Relaxed structures: MnPtCu2

In MnPtCu2, one Cu atom in 16 (site 1 of 2) was replaced by Zn, Pd or Au. All runs used one cell of 32 atoms, in which the atoms and the lattice relaxed.

MnPtCu2 (I-4m2), spin-polarized, relaxed in r2SCAN:
{"group": "I-4m2", "cell": {"a": 3.785, "c": 7.359}, "sites": [["Cu", "2b", 0, 0, 0.5], ["Cu", "2d", 0, 0.5, 0.75], ["Mn", "2a", 0, 0, 0], ["Pt", "2c", 0, 0.5, 0.25]]}

MnPtCu2 (I-4m2), spin-polarized, relaxed in PBEsol:
{"group": "I-4m2", "cell": {"a": 3.735, "c": 7.296}, "sites": [["Cu", "2b", 0, 0, 0.5], ["Cu", "2d", 0, 0.5, 0.75], ["Mn", "2a", 0, 0, 0], ["Pt", "2c", 0, 0.5, 0.25]]}

Zn substituting for Cu (site 1 of 2) in MnPtCu2 (I-4m2), 1 in 16, spin-polarized, relaxed in r2SCAN:
{"group": "I-4m2", "cell": {"a": 7.595, "c": 14.7}, "sites": [["Cu", "2b", 0, 0, 0.5], ["Cu", "4f", 0, 0.5, 0.0006], ["Cu", "8h", 0.2492, 0.2508, 0.75], ["Cu", "8i", 0, 0.2503, 0.6258], ["Cu", "8i", 0, 0.2522, 0.1254], ["Mn", "2c", 0, 0.5, 0.25], ["Mn", "2d", 0, 0.5, 0.75], ["Mn", "4e", 0, 0, 0.2493], ["Mn", "8g", 0.246, 0.246, 0.5], ["Pt", "8i", 0, 0.2493, 0.3742], ["Pt", "8i", 0, 0.2499, 0.8762], ["Zn", "2a", 0, 0, 0]]}

Zn substituting for Cu (site 1 of 2) in MnPtCu2 (I-4m2), 1 in 16, spin-polarized, relaxed in PBEsol:
{"group": "I-4m2", "cell": {"a": 7.497, "c": 14.552}, "sites": [["Cu", "2b", 0, 0, 0.5], ["Cu", "4f", 0, 0.5, 0.0004], ["Cu", "8h", 0.2494, 0.2506, 0.75], ["Cu", "8i", 0, 0.2502, 0.6257], ["Cu", "8i", 0, 0.2519, 0.1256], ["Mn", "2c", 0, 0.5, 0.25], ["Mn", "2d", 0, 0.5, 0.75], ["Mn", "4e", 0, 0, 0.2495], ["Mn", "8g", 0.2465, 0.2465, 0.5], ["Pt", "8i", 0, 0.2494, 0.3744], ["Pt", "8i", 0, 0.2501, 0.8758], ["Zn", "2a", 0, 0, 0]]}

Pd substituting for Cu (site 1 of 2) in MnPtCu2 (I-4m2), 1 in 16, spin-polarized, relaxed in r2SCAN:
{"group": "I-4m2", "cell": {"a": 7.573, "c": 14.839}, "sites": [["Cu", "2b", 0, 0, 0.5], ["Cu", "4f", 0, 0.5, 0.0001], ["Cu", "8h", 0.2486, 0.2514, 0.25], ["Cu", "8i", 0, 0.2484, 0.6248], ["Cu", "8i", 0, 0.2509, 0.1267], ["Mn", "2c", 0, 0.5, 0.25], ["Mn", "2d", 0, 0.5, 0.75], ["Mn", "4e", 0, 0, 0.2501], ["Mn", "8g", 0.2494, 0.2494, 0], ["Pd", "2a", 0, 0, 0], ["Pt", "8i", 0, 0.25, 0.3754], ["Pt", "8i", 0, 0.256, 0.8718]]}

Pd substituting for Cu (site 1 of 2) in MnPtCu2 (I-4m2), 1 in 16, spin-polarized, relaxed in PBEsol:
{"group": "I-4m2", "cell": {"a": 7.478, "c": 14.702}, "sites": [["Cu", "2b", 0, 0, 0.5], ["Cu", "4f", 0, 0.5, 0.0001], ["Cu", "8h", 0.2488, 0.2512, 0.25], ["Cu", "8i", 0, 0.2484, 0.6249], ["Cu", "8i", 0, 0.2508, 0.1266], ["Mn", "2c", 0, 0.5, 0.25], ["Mn", "2d", 0, 0.5, 0.75], ["Mn", "4e", 0, 0, 0.2503], ["Mn", "8g", 0.2498, 0.2498, 0], ["Pd", "2a", 0, 0, 0], ["Pt", "8i", 0, 0.2502, 0.3753], ["Pt", "8i", 0, 0.2556, 0.8721]]}

Au substituting for Cu (site 1 of 2) in MnPtCu2 (I-4m2), 1 in 16, spin-polarized, relaxed in r2SCAN:
{"group": "I-4m2", "cell": {"a": 7.599, "c": 14.843}, "sites": [["Au", "2a", 0, 0, 0], ["Cu", "2b", 0, 0, 0.5], ["Cu", "4f", 0, 0.5, 0.0005], ["Cu", "8h", 0.2488, 0.2512, 0.25], ["Cu", "8i", 0, 0.2479, 0.6255], ["Cu", "8i", 0, 0.2527, 0.1272], ["Mn", "2c", 0, 0.5, 0.25], ["Mn", "2d", 0, 0.5, 0.75], ["Mn", "4e", 0, 0, 0.2497], ["Mn", "8g", 0.2467, 0.2467, 0.5], ["Pt", "8i", 0, 0.2497, 0.3747], ["Pt", "8i", 0, 0.2583, 0.8715]]}

Au substituting for Cu (site 1 of 2) in MnPtCu2 (I-4m2), 1 in 16, spin-polarized, relaxed in PBEsol:
{"group": "I-4m2", "cell": {"a": 7.503, "c": 14.699}, "sites": [["Au", "2a", 0, 0, 0], ["Cu", "2b", 0, 0, 0.5], ["Cu", "4f", 0, 0.5, 0.0005], ["Cu", "8h", 0.2489, 0.2511, 0.25], ["Cu", "8i", 0, 0.2478, 0.6255], ["Cu", "8i", 0, 0.2524, 0.1272], ["Mn", "2c", 0, 0.5, 0.25], ["Mn", "2d", 0, 0.5, 0.75], ["Mn", "4e", 0, 0, 0.2499], ["Mn", "8g", 0.2465, 0.2465, 0.5], ["Pt", "8i", 0, 0.2499, 0.3748], ["Pt", "8i", 0, 0.2581, 0.8717]]}
